Relaxed structures: GaAl3O6

In GaAl3O6, one Ga atom in 4 was replaced by Ge, Cd or In. All runs used one cell of 40 atoms, in which the atoms and the lattice relaxed.

Ge substituting for Ga in GaAl3O6 (R3), 1 in 4, spin-polarized, relaxed in PBEsol (VASP):
{"group": "R3", "cell": {"a": 9.706, "c": 13.154}, "sites": [["Al", "3a", 0, 0, 0.1461], ["Al", "3a", 0, 0, 0.3516], ["Al", "3a", 0, 0, 0.6511], ["Al", "9b", 0.0006, 0.4996, 0.3523], ["Al", "9b", 0.0024, 0.5014, 0.1464], ["Al", "9b", 0.1674, 0.8317, 0.9852], ["Ga", "9b", 0.1663, 0.3334, 0.1925], ["Ge", "3a", 0, 0, 0.8624], ["O", "9b", 0.0123, 0.8356, 0.0797], ["O", "9b", 0.013, 0.3361, 0.0814], ["O", "9b", 0.0202, 0.178, 0.5832], ["O", "9b", 0.0211, 0.6793, 0.5824], ["O", "9b", 0.1505, 0.4703, 0.5845], ["O", "9b", 0.1523, 0.0067, 0.25], ["O", "9b", 0.1603, 0.156, 0.745], ["O", "9b", 0.1655, 0.6774, 0.0802]]}

In substituting for Ga in GaAl3O6 (R3), 1 in 4, relaxed in PBEsol (VASP):
{"group": "R3", "cell": {"a": 9.735, "c": 13.179}, "sites": [["Al", "3a", 0, 0, 0.1461], ["Al", "3a", 0, 0, 0.3512], ["Al", "3a", 0, 0, 0.6502], ["Al", "9b", 0.0017, 0.4997, 0.3523], ["Al", "9b", 0.0047, 0.5027, 0.1464], ["Al", "9b", 0.1683, 0.337, 0.9854], ["Ga", "9b", 0.1661, 0.3334, 0.1927], ["In", "3a", 0, 0, 0.8654], ["O", "9b", 0.0121, 0.8361, 0.0788], ["O", "9b", 0.0135, 0.337, 0.0821], ["O", "9b", 0.0193, 0.1762, 0.5828], ["O", "9b", 0.0212, 0.6788, 0.5819], ["O", "9b", 0.1446, 0.4636, 0.5859], ["O", "9b", 0.1514, 0.0059, 0.2499], ["O", "9b", 0.162, 0.1568, 0.7442], ["O", "9b", 0.1662, 0.6781, 0.0799]]}
